Relaxed structures: TiNbB4

One point defect at a time was put into TiNbB4: Ti vacancy; Nb vacancy; C interstitial. The perfect cell has 24 atoms. Its lattice was held, and the atoms relaxed.

A neutral Ti vacancy in TiNbB4 (P6/mmm), 24-atom cell, relaxed in r2SCAN (VASP):
{"group": "P6/mmm", "cell": {"a": 6.131, "c": 6.543}, "sites": [["B", "4h", "1/3", "2/3", 0.2555], ["B", "12o", 0.1653, 0.3306, 0.2611], ["Nb", "1a", 0, 0, 0], ["Nb", "3f", 0, 0.5, 0], ["Ti", "3g", 0, 0.5, 0.5]]}

A neutral Ti vacancy in TiNbB4 (P6/mmm), 24-atom cell, relaxed in PBEsol (Quantum ESPRESSO):
{"group": "P6/mmm", "cell": {"a": 6.116, "c": 6.465}, "sites": [["B", "4h", "1/3", "2/3", 0.2563], ["B", "12o", 0.1653, 0.3305, 0.2616], ["Nb", "1a", 0, 0, 0], ["Nb", "3f", 0, 0.5, 0], ["Ti", "3g", 0, 0.5, 0.5]]}

A neutral Nb vacancy in TiNbB4 (P6/mmm), 24-atom cell, relaxed in r2SCAN (VASP):
{"group": "P6/mmm", "cell": {"a": 6.131, "c": 6.543}, "sites": [["B", "4h", "1/3", "2/3", 0.2596], ["B", "12o", 0.165, 0.33, 0.2524], ["Nb", "3f", 0, 0.5, 0], ["Ti", "1b", 0, 0, 0.5], ["Ti", "3g", 0, 0.5, 0.5]]}

A neutral Nb vacancy in TiNbB4 (P6/mmm), 24-atom cell, relaxed in PBEsol (Quantum ESPRESSO):
{"group": "P6/mmm", "cell": {"a": 6.116, "c": 6.465}, "sites": [["B", "4h", "1/3", "2/3", 0.2595], ["B", "12o", 0.1651, 0.3301, 0.2529], ["Nb", "3f", 0, 0.5, 0], ["Ti", "1b", 0, 0, 0.5], ["Ti", "3g", 0, 0.5, 0.5]]}

A neutral C interstitial in TiNbB4 (P6/mmm), 24-atom cell, relaxed in r2SCAN (VASP):
{"group": "P-6m2", "cell": {"a": 6.131, "c": 6.543}, "sites": [["B", "2g", 0, 0, 0.2457], ["B", "2h", "1/3", "2/3", 0.2656], ["B", "6n", 0.3331, 0.1665, 0.255], ["B", "6n", 0.5056, 0.0112, 0.246], ["C", "1d", "1/3", "2/3", 0.5], ["Nb", "1e", "2/3", "1/3", 0], ["Nb", "3j", 0.1717, 0.3435, 0], ["Ti", "1f", "2/3", "1/3", 0.5], ["Ti", "3k", 0.1513, 0.3026, 0.5]]}

A neutral C interstitial in TiNbB4 (P6/mmm), 24-atom cell, relaxed in PBEsol (Quantum ESPRESSO):
{"group": "P-6m2", "cell": {"a": 6.116, "c": 6.465}, "sites": [["B", "2g", 0, 0, 0.2464], ["B", "2h", "1/3", "2/3", 0.2637], ["B", "6n", 0.3329, 0.1664, 0.2556], ["B", "6n", 0.5053, 0.0106, 0.2474], ["C", "1d", "1/3", "2/3", 0.5], ["Nb", "1e", "2/3", "1/3", 0], ["Nb", "3j", 0.1711, 0.3422, 0], ["Ti", "1f", "2/3", "1/3", 0.5], ["Ti", "3k", 0.1514, 0.3028, 0.5]]}
